Relaxed structures: CoBr2

In CoBr2, every Co atom was replaced by Mn or Cu. Each began in the structure of CoBr2, and the atoms and the lattice relaxed within its symmetry.

CoBr2 (P-3m1), spin-polarized, relaxed in vdW-DF2 (SIESTA):
{"group": "P-3m1", "cell": {"a": 3.883, "c": 6.151}, "sites": [["Br", "2d", "1/3", "2/3", 0.2384], ["Co", "1a", 0, 0, 0]]}

MnBr2 (P-3m1), spin-polarized, not the ground state, relaxed in rev-vdW-DF2 (VASP):
{"group": "P-3m1", "cell": {"a": 3.835, "c": 6.216}, "sites": [["Br", "2d", "1/3", "2/3", 0.2438], ["Mn", "1a", 0, 0, 0]]}

MnBr2 (P-3m1), spin-polarized, not the ground state, relaxed in vdW-DF2 (SIESTA):
{"group": "P-3m1", "cell": {"a": 3.986, "c": 6.329}, "sites": [["Br", "2d", "1/3", "2/3", 0.2446], ["Mn", "1a", 0, 0, 0]]}

CuBr2 (P-3m1), spin-polarized, unstable to distortion according to a learned potential, relaxed in rev-vdW-DF2 (VASP):
{"group": "P-3m1", "cell": {"a": 3.699, "c": 5.879}, "sites": [["Br", "2d", "1/3", "2/3", 0.2457], ["Cu", "1a", 0, 0, 0]]}

CuBr2 (P-3m1), spin-polarized, unstable to distortion according to a learned potential, relaxed in r2SCAN+rVV10 (VASP):
{"group": "P-3m1", "cell": {"a": 3.668, "c": 5.989}, "sites": [["Br", "2d", "1/3", "2/3", 0.2408], ["Cu", "1a", 0, 0, 0]]}

CuBr2 (P-3m1), spin-polarized, unstable to distortion according to a learned potential, relaxed in vdW-DF2 (SIESTA):
{"group": "P-3m1", "cell": {"a": 3.912, "c": 5.96}, "sites": [["Br", "2d", "1/3", "2/3", 0.2507], ["Cu", "1a", 0, 0, 0]]}

MnBr2 (P-3m1), held on the lattice of CoBr2, spin-polarized, relaxed in rev-vdW-DF2 (VASP):
{"group": "P-3m1", "cell": {"a": 3.68, "c": 6.067}, "sites": [["Br", "2d", "1/3", "2/3", 0.2572], ["Mn", "1a", 0, 0, 0]]}

MnBr2 (P-3m1), held on the lattice of CoBr2, spin-polarized, relaxed in vdW-DF2 (SIESTA):
{"group": "P-3m1", "cell": {"a": 3.883, "c": 6.151}, "sites": [["Br", "2d", "1/3", "2/3", 0.2547], ["Mn", "1a", 0, 0, 0]]}
